Relaxed structures: ScTaO4

In ScTaO4, one O atom in 16 (next to 2 Sc and 1 Ta) was replaced by C, Si or Ge. All runs used one cell of 24 atoms, in which the atoms and the lattice relaxed.

C substituting for O (next to 2 Sc and 1 Ta) in ScTaO4 (P2/c), 1 in 16, spin-polarized, relaxed in PBEsol:
24
Lattice="-4.7512 -0.0717 -5.1362 4.9234 0.0355 -5.0603 4.7735 -5.6737 0.0161" pbc="T T T"
Sc 0.045 -1.079 -8.969
Ta 2.491 -3.918 -8.925
O 3.783 -5.056 -8.126
O 3.57 -2.259 -8.002
O 1.465 -3.512 -7.288
O 1.221 -0.701 -7.208
Sc 4.939 -4.691 -6.411
Ta 2.494 -1.855 -6.413
O -1.067 -0.69 -5.573
O 3.724 -0.663 -5.6
O -1.329 -3.512 -5.45
O 3.58 -3.434 -5.427
O 1.452 -2.233 -4.755
O 6.234 -2.217 -4.68
C 1.196 -5.081 -4.571
O 6.001 -5.014 -4.611
Ta 2.561 -3.748 -3.775
Sc 0.046 -1.04 -3.835
O 3.73 -5.037 -3.034
O 3.509 -2.18 -2.778
O 1.397 -3.44 -2.171
O 1.152 -0.671 -2.088
Sc 4.758 -4.7 -1.286
Ta 2.396 -1.785 -1.19

C substituting for O (next to 2 Sc and 1 Ta) in ScTaO4 (P2/c), 1 in 16, spin-polarized, relaxed in r2SCAN:
24
Lattice="-4.7579 -0.0762 -5.157 4.9336 0.0314 -5.0838 4.7818 -5.6966 0.01" pbc="T T T"
Ta 2.496 -3.938 -8.965
Sc 0.054 -1.084 -9.005
O 3.781 -5.079 -8.164
O 3.577 -2.274 -8.032
O 1.466 -3.53 -7.331
O 1.23 -0.713 -7.23
Sc 4.947 -4.715 -6.44
Ta 2.5 -1.867 -6.441
O -1.07 -0.711 -5.601
O 3.728 -0.678 -5.628
O -1.333 -3.535 -5.473
O 3.586 -3.454 -5.45
O 1.461 -2.243 -4.779
O 6.251 -2.223 -4.711
C 1.2 -5.092 -4.603
O 6.016 -5.03 -4.63
Sc 0.05 -1.05 -3.851
Ta 2.571 -3.764 -3.795
O 3.732 -5.056 -3.059
O 3.516 -2.193 -2.798
O 1.404 -3.461 -2.19
O 1.159 -0.684 -2.091
Sc 4.763 -4.721 -1.302
Ta 2.405 -1.8 -1.202

Si substituting for O (next to 2 Sc and 1 Ta) in ScTaO4 (P2/c), 1 in 16, relaxed in PBEsol:
24
Lattice="-4.7569 -0.1332 -5.2532 4.8043 0.1929 -5.0621 4.5877 -5.721 0.1239" pbc="T T T"
Ta 2.227 -3.934 -8.995
Sc -0.085 -1.055 -8.939
O 3.683 -4.953 -8.218
O 3.311 -2.073 -8.098
O 1.347 -3.551 -7.313
O 1.016 -0.718 -7.115
Sc 4.738 -4.647 -6.393
Ta 2.427 -1.796 -6.409
O 3.607 -0.56 -5.594
O -1.37 -0.504 -5.624
O -1.489 -3.53 -5.505
O 3.429 -3.333 -5.44
Si 1.699 -5.582 -4.781
O 1.275 -2.207 -4.742
O 5.83 -5.037 -4.573
O 5.803 -2.373 -4.627
Sc -0.105 -0.944 -3.892
Ta 2.409 -3.497 -3.695
O 3.67 -4.834 -3.032
O 3.368 -2.089 -2.629
O 0.981 -0.769 -2.23
O 1.197 -3.437 -2.134
Sc 4.596 -4.681 -1.263
Ta 2.057 -1.831 -1.056

Si substituting for O (next to 2 Sc and 1 Ta) in ScTaO4 (P2/c), 1 in 16, relaxed in r2SCAN:
24
Lattice="-4.7813 -0.1438 -5.2754 4.8257 0.2021 -5.0803 4.5986 -5.7444 0.1249" pbc="T T T"
Ta 2.232 -3.954 -9.038
Sc -0.101 -1.073 -8.958
O 3.665 -4.983 -8.231
O 3.334 -2.066 -8.111
O 1.34 -3.548 -7.371
O 1.002 -0.73 -7.111
Sc 4.757 -4.65 -6.426
Ta 2.442 -1.792 -6.429
O -1.425 -0.563 -5.599
O 3.609 -0.559 -5.613
O -1.498 -3.566 -5.523
O 3.453 -3.332 -5.466
Si 1.661 -5.609 -4.808
O 1.292 -2.215 -4.755
O 5.851 -5.031 -4.591
O 5.86 -2.35 -4.645
Sc -0.095 -0.96 -3.909
Ta 2.408 -3.555 -3.731
O 3.686 -4.855 -3.055
O 3.363 -2.11 -2.643
O 0.994 -0.765 -2.24
O 1.204 -3.457 -2.147
Sc 4.622 -4.666 -1.282
Ta 2.059 -1.846 -1.088

Ge substituting for O (next to 2 Sc and 1 Ta) in ScTaO4 (P2/c), 1 in 16, relaxed in PBEsol:
24
Lattice="-4.7678 -0.1552 -5.2497 4.8256 0.2301 -5.068 4.5683 -5.715 0.1279" pbc="T T T"
Ta 2.224 -3.925 -9.008
Sc -0.129 -1.08 -8.938
O 3.679 -4.944 -8.224
O 3.326 -2.054 -8.097
O 1.341 -3.54 -7.325
O 1.017 -0.715 -7.119
Sc 4.753 -4.622 -6.407
Ta 2.433 -1.782 -6.414
O -1.347 -0.569 -5.637
O 3.607 -0.55 -5.599
O -1.507 -3.557 -5.503
O 3.428 -3.33 -5.44
Ge 1.551 -5.558 -4.688
O 1.289 -2.179 -4.732
O 5.834 -4.999 -4.581
O 5.826 -2.323 -4.636
Sc -0.131 -0.949 -3.894
Ta 2.419 -3.472 -3.694
O 3.683 -4.815 -3.05
O 3.369 -2.086 -2.61
O 0.98 -0.76 -2.218
O 1.208 -3.441 -2.132
Sc 4.593 -4.635 -1.293
Ta 2.069 -1.794 -1.039

Ge substituting for O (next to 2 Sc and 1 Ta) in ScTaO4 (P2/c), 1 in 16, relaxed in r2SCAN:
24
Lattice="-4.7924 -0.1675 -5.2743 4.8463 0.2352 -5.0875 4.5803 -5.7334 0.1261" pbc="T T T"
Ta 2.227 -3.95 -9.055
Sc -0.121 -1.097 -8.95
O 3.66 -4.975 -8.242
O 3.348 -2.054 -8.111
O 1.329 -3.54 -7.391
O 1.01 -0.725 -7.117
Sc 4.768 -4.627 -6.44
Ta 2.452 -1.778 -6.434
O -1.393 -0.614 -5.625
O 3.612 -0.552 -5.616
O -1.517 -3.588 -5.525
O 3.445 -3.332 -5.468
O 1.303 -2.192 -4.751
Ge 1.516 -5.57 -4.735
O 5.874 -2.309 -4.66
O 5.854 -4.997 -4.601
Sc -0.12 -0.969 -3.912
Ta 2.42 -3.519 -3.723
O 3.686 -4.843 -3.078
O 3.369 -2.109 -2.629
O 0.991 -0.762 -2.232
O 1.214 -3.46 -2.148
Sc 4.612 -4.621 -1.319
Ta 2.073 -1.804 -1.065
